Relaxed structures: Ba2AlTaO6

In Ba2AlTaO6, every Ba atom was replaced by Ca, Sr or Pb. Each began in the structure of Ba2AlTaO6, and the atoms and the lattice relaxed within its symmetry.

Ba2AlTaO6 (Fm-3m), relaxed in LDA (VASP):
{"group": "Fm-3m", "cell": {"a": 7.881}, "sites": [["Al", "4a", 0, 0, 0], ["Ba", "8c", 0.25, 0.25, 0.25], ["O", "24e", 0, 0, 0.2469], ["Ta", "4b", 0, 0, 0.5]]}

Ba2AlTaO6 (Fm-3m), relaxed in r2SCAN+rVV10 (our DFT code):
{"group": "Fm-3m", "cell": {"a": 7.951}, "sites": [["Al", "4a", 0, 0, 0], ["Ba", "8c", 0.25, 0.25, 0.25], ["O", "24e", 0, 0, 0.2477], ["Ta", "4b", 0, 0, 0.5]]}

Ba2AlTaO6 (Fm-3m), relaxed in SCAN+rVV10 (VASP):
{"group": "Fm-3m", "cell": {"a": 7.946}, "sites": [["Al", "4a", 0, 0, 0], ["Ba", "8c", 0.25, 0.25, 0.25], ["O", "24e", 0, 0, 0.2476], ["Ta", "4b", 0, 0, 0.5]]}

Ca2AlTaO6 (Fm-3m), unstable to distortion according to a learned potential, relaxed in LDA (VASP):
{"group": "Fm-3m", "cell": {"a": 7.6}, "sites": [["Al", "4a", 0, 0, 0], ["Ca", "8c", 0.25, 0.25, 0.25], ["O", "24e", 0, 0, 0.2436], ["Ta", "4b", 0, 0, 0.5]]}

Ca2AlTaO6 (Fm-3m), unstable to distortion according to a learned potential, relaxed in r2SCAN+rVV10 (our DFT code):
{"group": "Fm-3m", "cell": {"a": 7.651}, "sites": [["Al", "4a", 0, 0, 0], ["Ca", "8c", 0.25, 0.25, 0.25], ["O", "24e", 0, 0, 0.2442], ["Ta", "4b", 0, 0, 0.5]]}

Ca2AlTaO6 (Fm-3m), unstable to distortion according to a learned potential, relaxed in SCAN+rVV10 (VASP):
{"group": "Fm-3m", "cell": {"a": 7.647}, "sites": [["Al", "4a", 0, 0, 0], ["Ca", "8c", 0.25, 0.25, 0.25], ["O", "24e", 0, 0, 0.2441], ["Ta", "4b", 0, 0, 0.5]]}

Sr2AlTaO6 (Fm-3m), relaxed in r2SCAN+rVV10 (our DFT code):
{"group": "Fm-3m", "cell": {"a": 7.767}, "sites": [["Al", "4a", 0, 0, 0], ["O", "24e", 0, 0, 0.2455], ["Sr", "8c", 0.25, 0.25, 0.25], ["Ta", "4b", 0, 0, 0.5]]}

Sr2AlTaO6 (Fm-3m), relaxed in SCAN+rVV10 (VASP):
{"group": "Fm-3m", "cell": {"a": 7.765}, "sites": [["Al", "4a", 0, 0, 0], ["O", "24e", 0, 0, 0.2454], ["Sr", "8c", 0.25, 0.25, 0.25], ["Ta", "4b", 0, 0, 0.5]]}

Pb2AlTaO6 (Fm-3m), relaxed in LDA (VASP):
{"group": "Fm-3m", "cell": {"a": 7.756}, "sites": [["Al", "4a", 0, 0, 0], ["O", "24e", 0, 0, 0.245], ["Pb", "8c", 0.25, 0.25, 0.25], ["Ta", "4b", 0, 0, 0.5]]}

Pb2AlTaO6 (Fm-3m), relaxed in r2SCAN+rVV10 (our DFT code):
{"group": "Fm-3m", "cell": {"a": 7.824}, "sites": [["Al", "4a", 0, 0, 0], ["O", "24e", 0, 0, 0.2458], ["Pb", "8c", 0.25, 0.25, 0.25], ["Ta", "4b", 0, 0, 0.5]]}

Pb2AlTaO6 (Fm-3m), relaxed in SCAN+rVV10 (VASP):
{"group": "Fm-3m", "cell": {"a": 7.818}, "sites": [["Al", "4a", 0, 0, 0], ["O", "24e", 0, 0, 0.2456], ["Pb", "8c", 0.25, 0.25, 0.25], ["Ta", "4b", 0, 0, 0.5]]}

Pb2AlTaO6 (Fm-3m), held on the lattice of Ba2AlTaO6, relaxed in HSE06 (our DFT code):
{"group": "Fm-3m", "cell": {"a": 7.956}, "sites": [["Al", "4a", 0, 0, 0], ["O", "24e", 0, 0, 0.2477], ["Pb", "8c", 0.25, 0.25, 0.25], ["Ta", "4b", 0, 0, 0.5]]}

Pb2AlTaO6 (Fm-3m), held on the lattice of Ba2AlTaO6, relaxed in PBEsol (our DFT code):
{"group": "Fm-3m", "cell": {"a": 7.938}, "sites": [["Al", "4a", 0, 0, 0], ["O", "24e", 0, 0, 0.2471], ["Pb", "8c", 0.25, 0.25, 0.25], ["Ta", "4b", 0, 0, 0.5]]}

Pb2AlTaO6 (Fm-3m), held on the lattice of Ba2AlTaO6, relaxed in r2SCAN (our DFT code):
{"group": "Fm-3m", "cell": {"a": 7.974}, "sites": [["Al", "4a", 0, 0, 0], ["O", "24e", 0, 0, 0.2474], ["Pb", "8c", 0.25, 0.25, 0.25], ["Ta", "4b", 0, 0, 0.5]]}

Pb2AlTaO6 (Fm-3m), held on the lattice of Ba2AlTaO6, relaxed in LDA (VASP):
{"group": "Fm-3m", "cell": {"a": 7.881}, "sites": [["Al", "4a", 0, 0, 0], ["O", "24e", 0, 0, 0.2463], ["Pb", "8c", 0.25, 0.25, 0.25], ["Ta", "4b", 0, 0, 0.5]]}

Pb2AlTaO6 (Fm-3m), held on the lattice of Ba2AlTaO6, relaxed in r2SCAN+rVV10 (our DFT code):
{"group": "Fm-3m", "cell": {"a": 7.951}, "sites": [["Al", "4a", 0, 0, 0], ["O", "24e", 0, 0, 0.2471], ["Pb", "8c", 0.25, 0.25, 0.25], ["Ta", "4b", 0, 0, 0.5]]}

Pb2AlTaO6 (Fm-3m), held on the lattice of Ba2AlTaO6, relaxed in SCAN+rVV10 (VASP):
{"group": "Fm-3m", "cell": {"a": 7.946}, "sites": [["Al", "4a", 0, 0, 0], ["O", "24e", 0, 0, 0.247], ["Pb", "8c", 0.25, 0.25, 0.25], ["Ta", "4b", 0, 0, 0.5]]}
